Relaxed structures: Sr3V2O8

In Sr3V2O8, a fraction x of the V atoms was replaced by As. Every composition used one cell of 13 atoms with 2 of these sites, and the atoms and the lattice relaxed.

Sr3V2O8 (R-3m), relaxed in rev-vdW-DF2 (VASP):
{"group": "R-3m", "cell": {"a": 5.617, "c": 20.208}, "sites": [["O", "6c", 0, 0, 0.3215], ["O", "18h", 0.001, 0.5005, 0.7685], ["Sr", "3a", 0, 0, 0], ["Sr", "6c", 0, 0, 0.202], ["V", "6c", 0, 0, 0.4062]]}

Sr3VAsO8 (R3m), relaxed in PBEsol (our DFT code) (doubtful: two programs disagree under PBEsol):
{"group": "R3m", "cell": {"a": 5.573, "c": 19.98}, "sites": [["As", "3a", 0, 0, 0.5935], ["O", "3a", 0, 0, 0.3214], ["O", "3a", 0, 0, 0.678], ["O", "9b", 0.0001, 0.5, 0.2321], ["O", "9b", 0.0003, 0.5002, 0.7685], ["Sr", "3a", 0, 0, 0.0008], ["Sr", "3a", 0, 0, 0.2019], ["Sr", "3a", 0, 0, 0.7967], ["V", "3a", 0, 0, 0.406]]}

Sr3VAsO8 (R3m), relaxed in rev-vdW-DF2 (VASP):
{"group": "R3m", "cell": {"a": 5.615, "c": 20.183}, "sites": [["As", "3a", 0, 0, 0.5934], ["O", "3a", 0, 0, 0.3213], ["O", "3a", 0, 0, 0.678], ["O", "9b", 0.0007, 0.5004, 0.7686], ["O", "9b", 0.1672, 0.3345, 0.5653], ["Sr", "3a", 0, 0, 0.0007], ["Sr", "3a", 0, 0, 0.202], ["Sr", "3a", 0, 0, 0.7967], ["V", "3a", 0, 0, 0.406]]}

Sr3VAsO8 (R3m), relaxed in r2SCAN+D3(BJ)-ATM (our DFT code):
{"group": "R3m", "cell": {"a": 5.577, "c": 20.054}, "sites": [["As", "3a", 0, 0, 0.5936], ["O", "3a", 0, 0, 0.3217], ["O", "3a", 0, 0, 0.6774], ["O", "9b", 0.0028, 0.5014, 0.2323], ["O", "9b", 0.167, 0.334, 0.1017], ["Sr", "3a", 0, 0, 0.0005], ["Sr", "3a", 0, 0, 0.202], ["Sr", "3a", 0, 0, 0.7968], ["V", "3a", 0, 0, 0.4059]]}

Sr3As2O8 (R-3m), relaxed in PBEsol (our DFT code):
{"group": "R-3m", "cell": {"a": 5.569, "c": 19.971}, "sites": [["As", "6c", 0, 0, 0.4063], ["O", "6c", 0, 0, 0.3219], ["O", "18h", 0.0003, 0.5001, 0.232], ["Sr", "3a", 0, 0, 0], ["Sr", "6c", 0, 0, 0.2032]]}

Sr3As2O8 (R-3m), relaxed in rev-vdW-DF2 (VASP):
{"group": "R-3m", "cell": {"a": 5.612, "c": 20.165}, "sites": [["As", "6c", 0, 0, 0.4064], ["O", "6c", 0, 0, 0.3218], ["O", "18h", 0.0009, 0.5004, 0.7681], ["Sr", "3a", 0, 0, 0], ["Sr", "6c", 0, 0, 0.2032]]}

Sr3As2O8 (R-3m), relaxed in r2SCAN+D3(BJ)-ATM (our DFT code):
{"group": "R-3m", "cell": {"a": 5.567, "c": 20.023}, "sites": [["As", "6c", 0, 0, 0.4062], ["O", "6c", 0, 0, 0.3225], ["O", "18h", 0.0027, 0.5013, 0.2322], ["Sr", "3a", 0, 0, 0], ["Sr", "6c", 0, 0, 0.2032]]}
